Crystal record: MgCdSeTe (Cc)

The starting structure is a calculated one from the Open Quantum Materials Database.

We optimised the atoms and lattice with plane-wave r2SCAN in our DFT code, keeping the symmetry. We then ran the hybrid HSE06 (VASP) on the result. For comparison we relaxed it with PBEsol (our DFT code).

Computing times, on virtual CPUs of a shared AMD EPYC server
Method | k-points | One run
r2SCAN (our DFT code) | 4×4×4 | 87 s on 1 CPU
PBEsol (our DFT code) | 4×4×4 | 53 s on 1 CPU
r2SCAN+D4 (our DFT code) | 4×4×4 | 40 s on 1 CPU
TASK (VASP) | 4×4×4 | not given
HSE06 (VASP) | 2×2×2 | not given
LC-ωPBE (VASP) | 2×2×2 | not given
One run is the wall time to compute the 8-atom cell from scratch, at fixed geometry with those k-points, plus any analysis of its bands, orbitals and charges, which differs between methods.

Spin-orbit coupling is left out of the properties listed below, though the crystal holds Te.

Property | r2SCAN | HSE06 | PBEsol
Band gap (eV) | 1.97 | 2.31 | 1.36
Formation energy (eV/atom) | −0.954 | n/a | −0.738
Volume per atom (Å³) | 30.82 | n/a | 30.24
Mean static permittivity | 8.6 | n/a | 9.3
Bulk modulus (GPa) | n/a | n/a | 43
Harmonic-mean electron mass (m_e) | 0.164 | n/a | 0.127

In r2SCAN the gap is direct; the valence edge is mainly Te p and Se p. LC-ωPBE typically makes a semiconductor's gap 4.5 eV too wide. The hybrid LC-ωPBE in the program VASP disagrees on the band gap, giving 6.84 eV. TASK in the program VASP disagrees on the band gap, giving 3.06 eV.

At 0 K, r2SCAN finds no imaginary vibration at the zone centre.

data_MgCdSeTe
_symmetry_space_group_name_H-M 'Cc'
_symmetry_Int_Tables_number 9
_cell_length_a 8.867
_cell_length_b 8.864
_cell_length_c 7.669
_cell_angle_alpha 90
_cell_angle_beta 125.12
_cell_angle_gamma 90
loop_
_atom_site_label
_atom_site_fract_x
_atom_site_fract_y
_atom_site_fract_z
Mg1 0.0001 0.1095 0.9997
Se1 0.1069 0.1207 0.75
Cd1 0.4758 0.1338 0.0006
Te1 0.1162 0.3696 0.2504